Relaxed structures: Si2GeSn

In Si2GeSn, one Si atom in 16 was replaced by Al or Ga. All runs used one cell of 32 atoms, in which the atoms and the lattice relaxed.

Al substituting for Si in Si2GeSn (P-4m2), 1 in 16, relaxed in r2SCAN (VASP):
{"group": "Fmm2", "cell": {"a": 16.322, "b": 16.353, "c": 11.649}, "sites": [["Al", "4a", 0, 0, 0.987], ["Ge", "8c", 0, 0.124, 0.375], ["Ge", "8c", 0, 0.1283, 0.8734], ["Ge", "16e", 0.2494, 0.1251, 0.8758], ["Si", "4a", 0, 0, 0.4907], ["Si", "8b", 0.25, 0.25, 0.4904], ["Si", "8c", 0, 0.2487, 0.4895], ["Si", "8d", 0.2498, 0, 0.4923], ["Si", "16e", 0.1247, 0.1265, 0.7586], ["Si", "16e", 0.1259, 0.1245, 0.2602], ["Sn", "8d", 0.1244, 0, 0.6262], ["Sn", "8d", 0.1251, 0, 0.1269], ["Sn", "16e", 0.1252, 0.2491, 0.1241]]}

Al substituting for Si in Si2GeSn (P-4m2), 1 in 16, relaxed in PBEsol (GPAW):
{"group": "Fmm2", "cell": {"a": 16.311, "b": 16.343, "c": 11.629}, "sites": [["Al", "4a", 0, 0, 0.987], ["Ge", "8c", 0, 0.124, 0.3749], ["Ge", "8c", 0, 0.1285, 0.8733], ["Ge", "16e", 0.2494, 0.125, 0.8759], ["Si", "4a", 0, 0, 0.4911], ["Si", "8b", 0.25, 0.25, 0.4906], ["Si", "8c", 0, 0.2485, 0.4899], ["Si", "8d", 0.2498, 0, 0.4927], ["Si", "16e", 0.1248, 0.1265, 0.7582], ["Si", "16e", 0.1259, 0.1245, 0.2599], ["Sn", "8d", 0.1243, 0, 0.6263], ["Sn", "8d", 0.125, 0, 0.1269], ["Sn", "16e", 0.1253, 0.249, 0.1241]]}

Ga substituting for Si in Si2GeSn (P-4m2), 1 in 16, relaxed in r2SCAN (VASP):
{"group": "Fmm2", "cell": {"a": 16.315, "b": 16.334, "c": 11.638}, "sites": [["Ga", "4a", 0, 0, 0.9882], ["Ge", "8c", 0, 0.1242, 0.3749], ["Ge", "8c", 0, 0.1268, 0.8744], ["Ge", "16e", 0.2495, 0.125, 0.8756], ["Si", "4a", 0, 0, 0.4907], ["Si", "8b", 0.25, 0.25, 0.4906], ["Si", "8c", 0, 0.2492, 0.4895], ["Si", "8d", 0.25, 0, 0.4919], ["Si", "16e", 0.1246, 0.1261, 0.759], ["Si", "16e", 0.1257, 0.1244, 0.2598], ["Sn", "8d", 0.1245, 0, 0.1257], ["Sn", "8d", 0.1246, 0, 0.6261], ["Sn", "16e", 0.1251, 0.2493, 0.1243]]}

Ga substituting for Si in Si2GeSn (P-4m2), 1 in 16, relaxed in PBEsol (GPAW):
{"group": "Fmm2", "cell": {"a": 16.305, "b": 16.325, "c": 11.618}, "sites": [["Ga", "4a", 0, 0, 0.9887], ["Ge", "8c", 0, 0.1242, 0.3748], ["Ge", "8c", 0, 0.1269, 0.8743], ["Ge", "16e", 0.2495, 0.125, 0.8756], ["Si", "4a", 0, 0, 0.491], ["Si", "8b", 0.25, 0.25, 0.4908], ["Si", "8c", 0, 0.2491, 0.4898], ["Si", "8d", 0.2499, 0, 0.4924], ["Si", "16e", 0.1247, 0.1262, 0.7586], ["Si", "16e", 0.1257, 0.1244, 0.2595], ["Sn", "8d", 0.1245, 0, 0.6262], ["Sn", "8d", 0.1246, 0, 0.1257], ["Sn", "16e", 0.1251, 0.2492, 0.1243]]}
